Relaxed structures: CaZnO2

In CaZnO2, one Ca atom in 8 was replaced by Ag, Lu or Bi. All runs used one cell of 32 atoms, in which the atoms and the lattice relaxed.

CaZnO2 (Pnma), relaxed in r2SCAN+rVV10:
{"group": "Pnma", "cell": {"a": 5.545, "b": 3.174, "c": 10.667}, "sites": [["Ca", "4c", 0.1216, 0.25, 0.1419], ["O", "4c", 0.1132, 0.25, 0.7455], ["O", "4c", 0.2444, 0.25, 0.4816], ["Zn", "4c", 0.1232, 0.75, 0.3897]]}

Ag substituting for Ca in CaZnO2 (Pnma), 1 in 8, spin-polarized, relaxed in r2SCAN:
32
Lattice="0 -6.3608 0 5.594 -3.1804 0.0199 0.0381 3.1804 10.6725" pbc="T T T"
O 1.438 -3.967 0.208
O 1.438 -0.803 0.208
Zn 2.141 -5.566 1.161
Zn 2.126 -2.385 1.193
Ca 4.923 -7.154 1.533
Ca 4.923 -3.977 1.533
O 0.625 -5.566 2.675
O 3.419 -5.566 2.65
O 0.626 -2.385 2.745
O 3.43 -2.385 2.668
Ca 2.1 -3.977 3.836
Ca 2.1 -0.794 3.836
Zn 4.863 -5.566 4.178
Zn 4.938 -2.385 4.189
O 4.179 -7.133 5.176
O 4.179 -3.998 5.176
O 1.07 0.795 5.443
O 1.398 -2.385 5.564
Zn 0.659 -3.941 6.506
Zn 0.659 -0.83 6.506
Ag 3.37 -5.566 6.776
Ca 3.556 -2.385 6.855
O 2.281 -4.014 8.024
O 2.281 -0.757 8.024
O 5.106 -3.914 8.06
O 5.106 -0.857 8.06
Ca 0.724 -2.385 9.182
Ca 0.811 0.795 9.179
Zn 3.627 -3.988 9.458
Zn 3.627 -0.782 9.458
O 4.223 -5.566 10.506
O 4.169 -2.385 10.511

Ag substituting for Ca in CaZnO2 (Pnma), 1 in 8, spin-polarized, relaxed in PBEsol:
32
Lattice="0 -6.3404 0 5.5605 -3.1702 0.0187 0.0356 3.1702 10.6344" pbc="T T T"
O 1.428 -3.955 0.196
O 1.428 -0.801 0.196
Zn 2.149 -5.548 1.144
Zn 2.138 -2.378 1.172
Ca 4.909 -7.129 1.532
Ca 4.909 -3.967 1.532
O 3.414 -5.548 2.645
O 0.636 -5.548 2.66
O 0.64 -2.378 2.729
O 3.424 -2.378 2.667
Ca 2.097 -3.966 3.817
Ca 2.097 -0.789 3.817
Zn 4.854 -5.548 4.172
Zn 4.912 -2.378 4.171
O 4.155 -7.11 5.168
O 4.155 -3.986 5.168
O 1.062 0.793 5.413
O 1.389 -2.378 5.528
Zn 0.632 -3.923 6.473
Zn 0.632 -0.833 6.473
Ag 3.338 -5.548 6.756
Ca 3.521 -2.378 6.837
O 2.249 -3.995 7.994
O 5.061 -3.899 8.036
O 5.061 -0.856 8.036
O 2.249 -0.761 7.994
Ca 0.704 -2.378 9.143
Ca 0.801 0.793 9.137
Zn 3.582 -3.973 9.434
Zn 3.582 -0.782 9.434
O 4.186 -5.548 10.486
O 4.144 -2.378 10.488

Ag substituting for Ca in CaZnO2 (Pnma), 1 in 8, spin-polarized, relaxed in r2SCAN+rVV10:
32
Lattice="0 -6.3432 0 5.5584 -3.1716 0.0232 0.0443 3.1716 10.6302" pbc="T T T"
O 1.447 -3.957 0.191
O 1.447 -0.8 0.191
Zn 2.153 -5.55 1.155
Zn 2.145 -2.379 1.18
Ca 4.913 -7.133 1.531
Ca 4.913 -3.968 1.531
O 3.427 -5.55 2.65
O 0.65 -5.55 2.657
O 0.652 -2.379 2.721
O 3.437 -2.379 2.671
Ca 2.106 -3.968 3.826
Ca 2.106 -0.789 3.826
Zn 4.865 -5.55 4.172
Zn 4.921 -2.379 4.173
O 4.167 -7.113 5.167
O 4.167 -3.988 5.167
O 1.071 0.793 5.417
O 1.379 -2.379 5.529
Zn 0.637 -3.931 6.477
Zn 0.637 -0.827 6.477
Ag 3.347 -5.55 6.756
Ca 3.521 -2.379 6.832
O 2.24 -4 7.985
O 5.045 -3.905 8.035
O 5.045 -0.852 8.035
O 2.24 -0.757 7.985
Ca 0.705 -2.379 9.14
Ca 0.785 0.793 9.142
Zn 3.569 -3.976 9.437
Zn 3.569 -0.781 9.437
O 4.187 -5.55 10.483
O 4.15 -2.379 10.482

Ag substituting for Ca in CaZnO2 (Pnma), 1 in 8, spin-polarized, relaxed in HSE06:
32
Lattice="0 -6.3656 0 5.6332 -3.1828 0.0285 0.0547 3.1828 10.7025" pbc="T T T"
O 1.435 -3.968 0.22
O 1.435 -0.806 0.22
Zn 2.143 -5.57 1.164
Zn 2.106 -2.387 1.213
Ca 4.946 -7.165 1.543
Ca 4.946 -3.975 1.543
O 0.598 -5.57 2.689
O 3.413 -5.57 2.663
O 3.423 -2.387 2.672
O 0.599 -2.387 2.767
Ca 2.097 -3.976 3.846
Ca 2.097 -0.798 3.846
Zn 4.848 -5.57 4.179
Zn 4.955 -2.387 4.216
O 4.19 -7.127 5.208
O 4.19 -4.013 5.208
O 1.067 0.796 5.454
O 1.434 -2.387 5.601
Zn 0.679 -3.944 6.516
Zn 0.679 -0.831 6.516
Ag 3.389 -5.57 6.79
Ca 3.604 -2.387 6.876
O 2.369 -4.044 8.043
O 2.369 -0.73 8.043
O 5.207 -3.914 8.1
O 5.207 -0.86 8.1
Ca 0.763 -2.387 9.219
Ca 0.872 0.796 9.202
Zn 3.722 -3.995 9.48
Zn 3.722 -0.779 9.48
O 4.303 -5.57 10.533
O 4.201 -2.387 10.549

Lu substituting for Ca in CaZnO2 (Pnma), 1 in 8, relaxed in r2SCAN:
32
Lattice="0 -6.3792 0 5.5883 -3.1896 0.0113 0.0218 3.1896 10.7136" pbc="T T T"
O 1.465 -3.989 0.149
O 1.465 -0.795 0.149
Zn 2.073 -5.582 1.204
Zn 2.085 -2.392 1.197
Ca 4.91 -7.176 1.538
Ca 4.91 -3.988 1.538
O 3.431 -5.582 2.627
O 0.635 -2.392 2.708
O 3.428 -2.392 2.655
O 0.628 -5.582 2.759
Ca 2.115 -3.993 3.833
Ca 2.115 -0.792 3.833
Zn 4.889 -5.582 4.167
Zn 4.823 -2.392 4.183
O 4.197 -7.138 5.231
O 4.197 -4.026 5.231
O 1.425 -2.392 5.549
O 1.593 -5.582 5.624
Zn 0.701 -3.996 6.475
Zn 0.701 -0.789 6.475
Lu 3.511 -5.582 6.94
Ca 3.474 -2.392 6.903
O 4.95 -4.065 7.942
O 4.95 -0.719 7.942
O 2.221 -4.062 8.05
O 2.221 -0.723 8.05
Ca 0.678 -2.392 9.178
Ca 0.647 0.797 9.155
Zn 3.425 -3.997 9.638
Zn 3.425 -0.788 9.638
O 4.238 -5.582 10.543
O 4.234 -2.392 10.494

Lu substituting for Ca in CaZnO2 (Pnma), 1 in 8, relaxed in PBEsol:
32
Lattice="0 -6.3573 0 5.5594 -3.1786 0.0098 0.0189 3.1786 10.6745" pbc="T T T"
O 1.446 -3.975 0.14
O 1.446 -0.793 0.14
Zn 2.074 -5.563 1.188
Zn 2.083 -2.384 1.181
Ca 4.89 -7.151 1.539
Ca 4.89 -3.974 1.539
O 3.42 -5.563 2.617
O 3.417 -2.384 2.644
O 0.638 -2.384 2.699
O 0.632 -5.563 2.752
Ca 2.109 -3.979 3.81
Ca 2.109 -0.789 3.81
Zn 4.875 -5.563 4.163
Zn 4.808 -2.384 4.177
O 4.171 -7.115 5.221
O 4.171 -4.01 5.221
O 1.419 -2.384 5.516
O 1.588 -5.563 5.594
Zn 0.682 -3.983 6.438
Zn 0.682 -0.785 6.438
Lu 3.486 -5.563 6.923
Ca 3.444 -2.384 6.881
O 4.915 -4.049 7.916
O 4.915 -0.719 7.916
O 2.199 -4.047 8.02
O 2.199 -0.721 8.02
Ca 0.669 -2.384 9.139
Ca 0.638 0.795 9.116
Zn 3.402 -3.983 9.608
Zn 3.402 -0.785 9.608
O 4.22 -5.563 10.514
O 4.213 -2.384 10.465

Lu substituting for Ca in CaZnO2 (Pnma), 1 in 8, relaxed in r2SCAN+rVV10:
32
Lattice="0 -6.3587 0 5.5572 -3.1793 0.0113 0.0218 3.1793 10.6751" pbc="T T T"
O 1.455 -3.976 0.143
O 1.455 -0.793 0.143
Zn 2.086 -5.564 1.19
Zn 2.095 -2.385 1.183
Ca 4.896 -7.153 1.535
Ca 4.896 -3.975 1.535
O 3.43 -5.564 2.625
O 0.642 -5.564 2.746
O 0.651 -2.385 2.694
O 3.427 -2.385 2.651
Ca 2.114 -3.98 3.815
Ca 2.114 -0.789 3.815
Zn 4.883 -5.564 4.159
Zn 4.816 -2.385 4.174
O 4.182 -7.116 5.222
O 4.182 -4.012 5.222
O 1.405 -2.385 5.52
O 1.576 -5.564 5.593
Zn 0.676 -3.985 6.446
Zn 0.676 -0.784 6.446
Lu 3.478 -5.564 6.917
Ca 3.44 -2.385 6.878
O 4.901 -4.05 7.927
O 4.901 -0.719 7.927
O 2.186 -4.046 8.015
O 2.186 -0.723 8.015
Ca 0.672 -2.385 9.144
Ca 0.635 0.795 9.124
Zn 3.402 -3.985 9.598
Zn 3.402 -0.784 9.598
O 4.206 -5.564 10.517
O 4.199 -2.385 10.47

Lu substituting for Ca in CaZnO2 (Pnma), 1 in 8, relaxed in HSE06:
32
Lattice="0 -6.3965 0 5.6116 -3.1983 0.0076 0.0147 3.1983 10.7478" pbc="T T T"
O 1.482 -7.193 0.146
O 1.482 -4.001 0.146
Zn 2.055 -5.597 1.217
Zn 2.068 -2.399 1.207
Ca 4.917 -7.195 1.542
Ca 4.917 -3.999 1.542
O 3.43 -5.597 2.629
O 0.619 -2.399 2.716
O 3.426 -2.399 2.66
O 0.613 -5.597 2.767
Ca 2.119 -4.003 3.846
Ca 2.119 -0.794 3.846
Zn 4.891 -5.597 4.174
Zn 4.825 -2.399 4.19
O 4.212 -7.159 5.237
O 4.212 -4.035 5.237
O 1.598 -5.597 5.643
O 1.433 -2.399 5.566
Zn 0.724 -4.003 6.503
Zn 0.724 -0.795 6.503
Ca 3.495 -2.399 6.925
Lu 3.53 -5.597 6.957
O 4.983 -4.078 7.954
O 4.983 -0.72 7.954
O 2.245 -4.073 8.074
O 2.245 -0.724 8.074
Ca 0.661 -2.399 9.211
Ca 0.643 0.8 9.182
Zn 3.427 -4.006 9.679
Zn 3.427 -0.791 9.679
O 4.259 -2.399 10.513
O 4.256 -5.597 10.568

Bi substituting for Ca in CaZnO2 (Pnma), 1 in 8, relaxed in r2SCAN:
32
Lattice="0 -6.4394 0 5.6316 -3.2197 -0.0084 -0.0162 3.2197 10.8105" pbc="T T T"
O 1.488 -4.027 0.167
O 1.488 -0.802 0.167
Zn 2.08 -5.634 1.221
Zn 2.068 -2.415 1.215
Ca 4.953 -7.244 1.536
Ca 4.953 -4.025 1.536
O 3.444 -2.415 2.632
O 0.651 -5.634 2.733
O 3.446 -5.634 2.661
O 0.636 -2.415 2.743
Ca 2.133 -4.017 3.85
Ca 2.133 -0.812 3.85
Zn 4.896 -2.415 4.114
Zn 4.882 -5.634 4.161
O 4.346 -7.281 5.174
O 4.346 -3.988 5.174
O 1.462 -2.415 5.618
O 1.449 0.805 5.644
Zn 0.557 -3.999 6.435
Zn 0.557 -0.831 6.435
Ca 3.495 -2.415 6.957
Bi 3.405 -5.634 7.087
O 5.037 -3.998 8.01
O 5.037 -0.831 8.01
O 2.209 -4.031 8.195
O 2.209 -0.799 8.195
Ca 0.626 -2.415 9.241
Ca 0.604 0.805 9.261
Zn 3.378 -4.017 9.804
Zn 3.378 -0.813 9.804
O 4.26 -5.634 10.589
O 4.244 -2.415 10.614

Bi substituting for Ca in CaZnO2 (Pnma), 1 in 8, relaxed in PBEsol:
32
Lattice="0 -6.4144 0 5.6019 -3.2072 -0.007 -0.0134 3.2072 10.7669" pbc="T T T"
O 1.467 -4.012 0.158
O 1.467 -0.799 0.158
Zn 2.079 -5.613 1.206
Zn 2.069 -2.405 1.198
Ca 4.928 -7.215 1.536
Ca 4.928 -4.01 1.536
O 3.431 -2.405 2.625
O 0.65 -5.613 2.725
O 3.433 -5.613 2.65
O 0.638 -2.405 2.732
Ca 2.122 -4.002 3.825
Ca 2.122 -0.809 3.825
Zn 4.876 -2.405 4.114
Zn 4.869 -5.613 4.154
O 4.304 -7.248 5.172
O 4.304 -3.978 5.172
O 1.458 -2.405 5.584
O 1.443 0.802 5.604
Zn 0.568 -3.984 6.418
Zn 0.568 -0.827 6.418
Ca 3.471 -2.405 6.936
Bi 3.405 -5.613 7.04
O 5.004 -3.984 7.986
O 5.004 -0.827 7.986
O 2.187 -4.01 8.158
O 2.187 -0.801 8.158
Ca 0.623 -2.405 9.211
Ca 0.607 0.802 9.221
Zn 3.366 -4.001 9.76
Zn 3.366 -0.809 9.76
O 4.242 -5.613 10.555
O 4.231 -2.405 10.579

Bi substituting for Ca in CaZnO2 (Pnma), 1 in 8, relaxed in r2SCAN+rVV10:
32
Lattice="0 -6.4256 0 5.5935 -3.2128 -0.0023 -0.0045 3.2128 10.7451" pbc="T T T"
O 1.473 -4.019 0.159
O 1.473 -0.8 0.159
Zn 2.103 -5.622 1.198
Zn 2.091 -2.41 1.191
Ca 4.935 -7.228 1.533
Ca 4.935 -4.017 1.533
O 3.441 -2.41 2.628
O 0.667 -5.622 2.713
O 3.444 -5.622 2.657
O 0.652 -2.41 2.72
Ca 2.129 -4.009 3.825
Ca 2.129 -0.81 3.825
Zn 4.89 -2.41 4.108
Zn 4.881 -5.622 4.155
O 4.314 -7.266 5.163
O 4.314 -3.979 5.163
O 1.432 -2.41 5.573
O 1.426 0.803 5.602
Zn 0.568 -3.991 6.432
Zn 0.568 -0.828 6.432
Ca 3.465 -2.41 6.903
Bi 3.384 -5.622 7.028
O 4.974 -3.984 8
O 4.974 -0.835 8
O 2.161 -4.012 8.119
O 2.161 -0.807 8.119
Ca 0.629 -2.41 9.205
Ca 0.612 0.803 9.22
Zn 3.386 -4.008 9.706
Zn 3.386 -0.812 9.706
O 4.222 -5.622 10.542
O 4.206 -2.41 10.567

Bi substituting for Ca in CaZnO2 (Pnma), 1 in 8, relaxed in HSE06:
32
Lattice="0 -6.4518 0 5.6576 -3.2259 -0.0098 -0.0189 3.2259 10.8565" pbc="T T T"
O 1.512 -7.255 0.17
O 1.512 -4.036 0.17
Zn 2.07 -5.645 1.236
Zn 2.059 -2.419 1.229
Ca 4.972 -7.257 1.539
Ca 4.972 -4.033 1.539
O 3.443 -2.419 2.643
O 0.639 -5.645 2.745
O 3.445 -5.645 2.674
O 0.624 -2.419 2.752
Ca 2.137 -4.024 3.869
Ca 2.137 -0.814 3.869
Zn 4.896 -2.419 4.119
Zn 4.884 -5.645 4.169
O 4.382 -7.295 5.189
O 4.382 -3.995 5.189
O 1.48 -2.419 5.646
O 1.48 0.806 5.686
Zn 0.542 -4.003 6.437
Zn 0.542 -0.836 6.437
Ca 3.515 -2.419 6.996
Bi 3.4 -5.645 7.126
O 5.082 -4.008 8.031
O 5.082 -0.831 8.031
O 2.252 -4.059 8.237
O 2.252 -0.78 8.237
Ca 0.607 -2.419 9.267
Ca 0.595 0.806 9.289
Zn 3.381 -4.025 9.869
Zn 3.381 -0.814 9.869
O 4.288 -5.645 10.632
O 4.272 -2.419 10.657
